Relaxed structures: TaNb4Mo5

In TaNb4Mo5, every Ta atom was replaced by Al or Ti. Each began in the structure of TaNb4Mo5, and the atoms and the lattice relaxed within its symmetry.

TaNb4Mo5 (P4/mmm), relaxed in PBEsol (Quantum ESPRESSO):
{"group": "P4/mmm", "cell": {"a": 3.193, "c": 15.949}, "sites": [["Mo", "1d", 0.5, 0.5, 0.5], ["Mo", "2h", 0.5, 0.5, 0.1003], ["Mo", "2h", 0.5, 0.5, 0.3002], ["Nb", "2g", 0, 0, 0.2], ["Nb", "2g", 0, 0, 0.4001], ["Ta", "1a", 0, 0, 0]]}

TaNb4Mo5 (P4/mmm), relaxed in GAM (VASP):
{"group": "P4/mmm", "cell": {"a": 3.227, "c": 16.184}, "sites": [["Mo", "1d", 0.5, 0.5, 0.5], ["Mo", "2h", 0.5, 0.5, 0.1002], ["Mo", "2h", 0.5, 0.5, 0.3], ["Nb", "2g", 0, 0, 0.1998], ["Nb", "2g", 0, 0, 0.4], ["Ta", "1a", 0, 0, 0]]}

TaNb4Mo5 (P4/mmm), relaxed in LDA (SIESTA):
{"group": "P4/mmm", "cell": {"a": 3.18, "c": 15.872}, "sites": [["Mo", "1d", 0.5, 0.5, 0.5], ["Mo", "2h", 0.5, 0.5, 0.0999], ["Mo", "2h", 0.5, 0.5, 0.3], ["Nb", "2g", 0, 0, 0.1998], ["Nb", "2g", 0, 0, 0.4], ["Ta", "1a", 0, 0, 0]]}

AlNb4Mo5 (P4/mmm), relaxed in PBEsol (Quantum ESPRESSO):
{"group": "P4/mmm", "cell": {"a": 3.237, "c": 15.315}, "sites": [["Al", "1a", 0, 0, 0], ["Mo", "1d", 0.5, 0.5, 0.5], ["Mo", "2h", 0.5, 0.5, 0.0903], ["Mo", "2h", 0.5, 0.5, 0.2942], ["Nb", "2g", 0, 0, 0.1908], ["Nb", "2g", 0, 0, 0.397]]}

AlNb4Mo5 (P4/mmm), relaxed in GAM (VASP):
{"group": "P4/mmm", "cell": {"a": 3.271, "c": 15.489}, "sites": [["Al", "1a", 0, 0, 0], ["Mo", "1d", 0.5, 0.5, 0.5], ["Mo", "2h", 0.5, 0.5, 0.0884], ["Mo", "2h", 0.5, 0.5, 0.2935], ["Nb", "2g", 0, 0, 0.1904], ["Nb", "2g", 0, 0, 0.3966]]}

AlNb4Mo5 (P4/mmm), relaxed in LDA (SIESTA):
{"group": "P4/mmm", "cell": {"a": 3.219, "c": 15.29}, "sites": [["Al", "1a", 0, 0, 0], ["Mo", "1d", 0.5, 0.5, 0.5], ["Mo", "2h", 0.5, 0.5, 0.0913], ["Mo", "2h", 0.5, 0.5, 0.2944], ["Nb", "2g", 0, 0, 0.1912], ["Nb", "2g", 0, 0, 0.3973]]}

TiNb4Mo5 (P4/mmm), relaxed in PBEsol (Quantum ESPRESSO):
{"group": "P4/mmm", "cell": {"a": 3.182, "c": 15.863}, "sites": [["Mo", "1d", 0.5, 0.5, 0.5], ["Mo", "2h", 0.5, 0.5, 0.0986], ["Mo", "2h", 0.5, 0.5, 0.2987], ["Nb", "2g", 0, 0, 0.1978], ["Nb", "2g", 0, 0, 0.3995], ["Ti", "1a", 0, 0, 0]]}

TiNb4Mo5 (P4/mmm), relaxed in GAM (VASP):
{"group": "P4/mmm", "cell": {"a": 3.223, "c": 16.066}, "sites": [["Mo", "1d", 0.5, 0.5, 0.5], ["Mo", "2h", 0.5, 0.5, 0.0983], ["Mo", "2h", 0.5, 0.5, 0.2985], ["Nb", "2g", 0, 0, 0.1978], ["Nb", "2g", 0, 0, 0.3993], ["Ti", "1a", 0, 0, 0]]}

TiNb4Mo5 (P4/mmm), relaxed in LDA (SIESTA):
{"group": "P4/mmm", "cell": {"a": 3.169, "c": 15.804}, "sites": [["Mo", "1d", 0.5, 0.5, 0.5], ["Mo", "2h", 0.5, 0.5, 0.0982], ["Mo", "2h", 0.5, 0.5, 0.2986], ["Nb", "2g", 0, 0, 0.1976], ["Nb", "2g", 0, 0, 0.3994], ["Ti", "1a", 0, 0, 0]]}
